Cu3Mn3AsSb2 (P3m1)

The starting structure is that of CuMnSb (F-43m), with 1/3 of the Sb replaced by As in one ordered arrangement.

VASP relaxed the cell in PBEsol, with PBE PAW potentials (Mn_pv, Cu, As, Sb), a 500 eV cutoff, Gaussian smearing of 0.1 eV. A copy was also relaxed with the machine-learned potential SevenNet-0.

Computing times, on virtual CPUs of a shared server
Method | k-points | One run
PBEsol (VASP) | 9×9×3 | 2.7 min on 6 CPUs
SevenNet-0 | n/a | under 1 s on 1 CPU
One run is the wall time to compute the 9-atom cell from scratch, at fixed geometry with those k-points, plus any analysis of its bands, orbitals and charges, which differs between methods.

The density of states is a broadened average over interpolated bands, and can be 20% or more from the value at the Fermi level itself. The formation energy's elemental references include antiferromagnetic fcc Mn. The spins were started parallel, and another order may lie lower. The k-mesh alone can make changes of about 3% in the density of states, so its trend here is hardly resolved.

The crystal is trigonal (P3m1). Its primitive cell in JSON:
{"lattice_angstrom": [[4.1741, 0.0, 0.0], [-2.0871, 3.6149, 0.0], [0.0, 0.0, 10.1986]], "species": ["Mn", "Mn", "Mn", "Cu", "Cu", "Cu", "As", "Sb", "Sb"], "fractional": [[0.3333, 0.6667, 0.1713], [0.0, 0.0, 0.5028], [0.6667, 0.3333, 0.8225], [0.6667, 0.3333, 0.081], [0.3333, 0.6667, 0.4283], [0.0, 0.0, 0.7432], [0.3333, 0.6667, 0.6682], [0.0, 0.0, 0.9968], [0.6667, 0.3333, 0.336]]}

Property | PBEsol | SevenNet-0
Formation energy (eV/atom) | 0.160 | 0.086
Spin moment per atom (μB) | 1.43 | n/a
Volume per atom (Å³) | 17.10 | 18.15
Density of states at E_F (states/eV per atom) | 0.51 | n/a

It has no band gap in PBEsol.

At 0 K, SevenNet-0 finds a vibration that is very soft or unstable. In PBEsol it is unstable against its elements.